Relaxed structures: Re3Mn3Pt2

In Re3Mn3Pt2, every Mn atom was replaced by V or Co. Each began in the structure of Re3Mn3Pt2, and the atoms and the lattice relaxed within its symmetry.

Re3V3Pt2 (P-6m2), held on the lattice of Re3Mn3Pt2, relaxed in PBEsol (VASP):
{"group": "P-6m2", "cell": {"a": 5.393, "c": 4.203}, "sites": [["Pt", "1b", 0, 0, 0.5], ["Pt", "1c", "1/3", "2/3", 0], ["Re", "3j", 0.3504, 0.1752, 0], ["V", "3k", 0.5014, 0.0029, 0.5]]}
